Relaxed structures: TiTaNiCu2

Biaxial strain was applied to TiTaNiCu2 in the (110) plane. Positive strain is tensile. Indices refer to the conventional cell of the ordered crystal (P4/nmm). The atoms and the rest of the lattice relaxed, so that the only stress is the imposed one.

TiTaNiCu2 (P4/nmm), relaxed in r2SCAN (VASP):
{"group": "P4/nmm", "origin": 2, "cell": {"a": 3.122, "c": 13.957}, "sites": [["Cu", "2c", 0.25, 0.25, 0.3244], ["Cu", "2c", 0.25, 0.25, 0.7632], ["Ni", "2c", 0.25, 0.25, 0.9509], ["Ta", "2c", 0.25, 0.25, 0.568], ["Ti", "2c", 0.25, 0.25, 0.1315]]}

TiTaNiCu2 (P4/nmm), relaxed in PBEsol (VASP):
{"group": "P4/nmm", "origin": 2, "cell": {"a": 3.106, "c": 13.866}, "sites": [["Cu", "2c", 0.25, 0.25, 0.3243], ["Cu", "2c", 0.25, 0.25, 0.7636], ["Ni", "2c", 0.25, 0.25, 0.9509], ["Ta", "2c", 0.25, 0.25, 0.5679], ["Ti", "2c", 0.25, 0.25, 0.1317]]}

TiTaNiCu2 (P4/nmm), relaxed in BLYP (SIESTA):
{"group": "P4/nmm", "origin": 2, "cell": {"a": 3.22, "c": 13.894}, "sites": [["Cu", "2c", 0.25, 0.25, 0.3294], ["Cu", "2c", 0.25, 0.25, 0.7604], ["Ni", "2c", 0.25, 0.25, 0.949], ["Ta", "2c", 0.25, 0.25, 0.5615], ["Ti", "2c", 0.25, 0.25, 0.1327]]}

TiTaNiCu2 (P4/nmm), -1.2% biaxial strain in the (110) plane, relaxed in r2SCAN (VASP):
{"group": "Cmme", "cell": {"a": 4.362, "b": 4.459, "c": 13.787}, "sites": [["Cu", "4g", 0, 0.25, 0.2373], ["Cu", "4g", 0, 0.25, 0.6746], ["Ni", "4g", 0, 0.25, 0.0492], ["Ta", "4g", 0, 0.25, 0.4325], ["Ti", "4g", 0, 0.25, 0.868]]}

TiTaNiCu2 (P4/nmm), -1.2% biaxial strain in the (110) plane, relaxed in PBEsol (VASP):
{"group": "Cmme", "cell": {"a": 4.34, "b": 4.437, "c": 13.701}, "sites": [["Cu", "4g", 0, 0.25, 0.2369], ["Cu", "4g", 0, 0.25, 0.6749], ["Ni", "4g", 0, 0.25, 0.0491], ["Ta", "4g", 0, 0.25, 0.4326], ["Ti", "4g", 0, 0.25, 0.8678]]}

TiTaNiCu2 (P4/nmm), -1.2% biaxial strain in the (110) plane, relaxed in BLYP (SIESTA):
{"group": "Cmme", "cell": {"a": 4.499, "b": 4.598, "c": 13.728}, "sites": [["Cu", "4g", 0, 0.25, 0.2399], ["Cu", "4g", 0, 0.25, 0.6704], ["Ni", "4g", 0, 0.25, 0.0508], ["Ta", "4g", 0, 0.25, 0.4385], ["Ti", "4g", 0, 0.25, 0.8666]]}

TiTaNiCu2 (P4/nmm), -2.4% biaxial strain in the (110) plane, relaxed in r2SCAN (VASP):
{"group": "Cmme", "cell": {"a": 4.309, "b": 4.515, "c": 13.62}, "sites": [["Cu", "4g", 0, 0.25, 0.238], ["Cu", "4g", 0, 0.25, 0.6732], ["Ni", "4g", 0, 0.25, 0.0494], ["Ta", "4g", 0, 0.25, 0.434], ["Ti", "4g", 0, 0.25, 0.8672]]}

TiTaNiCu2 (P4/nmm), -2.4% biaxial strain in the (110) plane, relaxed in PBEsol (VASP):
{"group": "Cmme", "cell": {"a": 4.287, "b": 4.494, "c": 13.534}, "sites": [["Cu", "4g", 0, 0.25, 0.2379], ["Cu", "4g", 0, 0.25, 0.6732], ["Ni", "4g", 0, 0.25, 0.0493], ["Ta", "4g", 0, 0.25, 0.4344], ["Ti", "4g", 0, 0.25, 0.8669]]}

TiTaNiCu2 (P4/nmm), -2.4% biaxial strain in the (110) plane, relaxed in BLYP (SIESTA):
{"group": "Cmme", "cell": {"a": 4.444, "b": 4.643, "c": 13.561}, "sites": [["Cu", "4g", 0, 0.25, 0.2396], ["Cu", "4g", 0, 0.25, 0.6702], ["Ni", "4g", 0, 0.25, 0.0506], ["Ta", "4g", 0, 0.25, 0.4384], ["Ti", "4g", 0, 0.25, 0.8662]]}

TiTaNiCu2 (P4/nmm), -3.6% biaxial strain in the (110) plane, relaxed in r2SCAN (VASP):
{"group": "Cmme", "cell": {"a": 4.256, "b": 4.561, "c": 13.452}, "sites": [["Cu", "4g", 0, 0.25, 0.2382], ["Cu", "4g", 0, 0.25, 0.6728], ["Ni", "4g", 0, 0.25, 0.0493], ["Ta", "4g", 0, 0.25, 0.4345], ["Ti", "4g", 0, 0.25, 0.8666]]}

TiTaNiCu2 (P4/nmm), -3.6% biaxial strain in the (110) plane, relaxed in PBEsol (VASP):
{"group": "Cmme", "cell": {"a": 4.235, "b": 4.539, "c": 13.368}, "sites": [["Cu", "4g", 0, 0.25, 0.2382], ["Cu", "4g", 0, 0.25, 0.6725], ["Ni", "4g", 0, 0.25, 0.0493], ["Ta", "4g", 0, 0.25, 0.435], ["Ti", "4g", 0, 0.25, 0.8664]]}

TiTaNiCu2 (P4/nmm), -3.6% biaxial strain in the (110) plane, relaxed in BLYP (SIESTA):
{"group": "Cmme", "cell": {"a": 4.39, "b": 4.686, "c": 13.394}, "sites": [["Cu", "4g", 0, 0.25, 0.2396], ["Cu", "4g", 0, 0.25, 0.67], ["Ni", "4g", 0, 0.25, 0.0503], ["Ta", "4g", 0, 0.25, 0.4381], ["Ti", "4g", 0, 0.25, 0.8656]]}

TiTaNiCu2 (P4/nmm), -3.6% biaxial strain in the (110) plane, other dimensions held, relaxed in r2SCAN (VASP):
{"group": "Cmme", "cell": {"a": 4.256, "b": 4.415, "c": 13.452}, "sites": [["Cu", "4g", 0, 0.25, 0.237], ["Cu", "4g", 0, 0.25, 0.6753], ["Ni", "4g", 0, 0.25, 0.0488], ["Ta", "4g", 0, 0.25, 0.4323], ["Ti", "4g", 0, 0.25, 0.8672]]}

TiTaNiCu2 (P4/nmm), -3.6% biaxial strain in the (110) plane, other dimensions held, relaxed in PBEsol (VASP):
{"group": "Cmme", "cell": {"a": 4.235, "b": 4.393, "c": 13.368}, "sites": [["Cu", "4g", 0, 0.25, 0.2369], ["Cu", "4g", 0, 0.25, 0.6753], ["Ni", "4g", 0, 0.25, 0.0488], ["Ta", "4g", 0, 0.25, 0.4326], ["Ti", "4g", 0, 0.25, 0.867]]}

TiTaNiCu2 (P4/nmm), -3.6% biaxial strain in the (110) plane, other dimensions held, relaxed in BLYP (SIESTA):
{"group": "Cmme", "cell": {"a": 4.39, "b": 4.554, "c": 13.394}, "sites": [["Cu", "4g", 0, 0.25, 0.2392], ["Cu", "4g", 0, 0.25, 0.6712], ["Ni", "4g", 0, 0.25, 0.0501], ["Ta", "4g", 0, 0.25, 0.4371], ["Ti", "4g", 0, 0.25, 0.8657]]}
